Orthorhombic HfZrN from first principles

This crystal was built from Hf2N (P42/mnm) by making a 1 + 1 superlattice of Hf and Zr (001) planes.

We optimised the atoms and lattice with plane-wave PBEsol in Quantum ESPRESSO, keeping the symmetry. We then ran r2SCAN+rVV10 (VASP) on the result. For comparison we relaxed it with the machine-learned potential SevenNet-l3i5.

Computing times, on virtual CPUs of a shared server
Method | k-points | One run
PBEsol (Quantum ESPRESSO) | 12×7×7 | 1.8 min on 4 CPUs
r2SCAN+rVV10 (VASP) | 12×7×7 | not given
SevenNet-l3i5 | n/a | under 1 s on 1 CPU
One run is the wall time to compute the 6-atom cell from scratch, at fixed geometry with those k-points, plus any analysis of its bands, orbitals and charges, which differs between methods.

The density of states is a broadened average over interpolated bands, and can be 20% or more from the value at the Fermi level itself.

Property | PBEsol | SevenNet-l3i5 | r2SCAN+rVV10
Formation energy (eV/atom) | −1.397 | −1.266 | n/a
Volume per atom (Å³) | 15.40 | 15.97 | n/a
Bulk modulus (GPa) | n/a | 172 | n/a
Density of states within 0.4 eV of E_F (states/eV per atom) | 0.46 | n/a | 0.41

It has no band gap in PBEsol, and the states at the Fermi level are mainly Zr d and Hf d.

At 0 K, SevenNet-l3i5 finds no imaginary vibration in a supercell of 48 atoms.

data_HfZrN
_symmetry_space_group_name_H-M 'Cmmm'
_symmetry_Int_Tables_number 65
_cell_length_a 7.482
_cell_length_b 7.603
_cell_length_c 3.249
_cell_angle_alpha 90
_cell_angle_beta 90
_cell_angle_gamma 90
loop_
_atom_site_label
_atom_site_fract_x
_atom_site_fract_y
_atom_site_fract_z
N1 0 0 0
N2 0 0.5 0.5
Zr1 0 0.296 0
Hf1 0.2042 0 0.5